Computed properties of RuIr2AgCu4 (R-3m)

RuIr2AgCu4 was derived from RuNi2AgCu4 (R-3m; itself made from RuNiAl2 by substitution) by replacing Ni by Ir.

We optimised the atoms and lattice with plane-wave r2SCAN in VASP, keeping the symmetry. For comparison we relaxed it with the machine-learned potential SevenNet-0.

Computing times, on virtual CPUs of a shared Intel Xeon server
Method | k-points | One run
r2SCAN (VASP) | 10×10×10 | not given
SevenNet-0 | n/a | under 1 s on 1 CPU
PBEsol+DMFT (w2dynamics) | 10×10×10 | 9.7 min on 16 CPUs
One run is the wall time to compute the 8-atom cell from scratch, at fixed geometry with those k-points, plus any analysis of its bands, orbitals and charges, which differs between methods. DMFT's k-points and times are for primitive cells, which can have fewer atoms, and one run covers its bands and all the iterations of its loop.

A machine-learned potential finds that this structure, once disturbed, distorts and gains at least 20 meV per atom. The density of states is a broadened average over interpolated bands, and can be 20% or more from the value at the Fermi level itself.

data_RuIr2AgCu4
_symmetry_space_group_name_H-M 'R-3m'
_symmetry_Int_Tables_number 166
_cell_length_a 4.203
_cell_length_b 4.203
_cell_length_c 20.604
_cell_angle_alpha 90
_cell_angle_beta 90
_cell_angle_gamma 120
loop_
_atom_site_label
_atom_site_fract_x
_atom_site_fract_y
_atom_site_fract_z
Ir1 0 0 0.246
Cu1 0 0 0.3746
Cu2 0 0 0.1239
Ru1 0 0 0.5
Ag1 0 0 0

Property | Method and value
Formation energy (eV/atom) | r2SCAN gives 0.308, SevenNet-0 gives 0.314
Volume per atom (Å³) | r2SCAN gives 13.13, SevenNet-0 gives 13.53
Density of states at E_F (states/eV per atom) | r2SCAN gives 1.15

It has no band gap in r2SCAN, and the states at the Fermi level are mainly Ir d, Ru d and Cu d. Dynamical mean-field theory (PBEsol+DMFT in w2dynamics; U = 9.4 eV and J = 0.98 eV on Cu d; U = 4.7 eV and J = 0.62 eV on Ru d) describes the paramagnet at 600 K. Such results depend on U and J. The paramagnet is a Fermi liquid. It has a mass enhancement of 1.2 and no large unscreened d moment.

At 0 K, SevenNet-0 finds almost no stiffness against one strain. In r2SCAN it is unstable against its elements.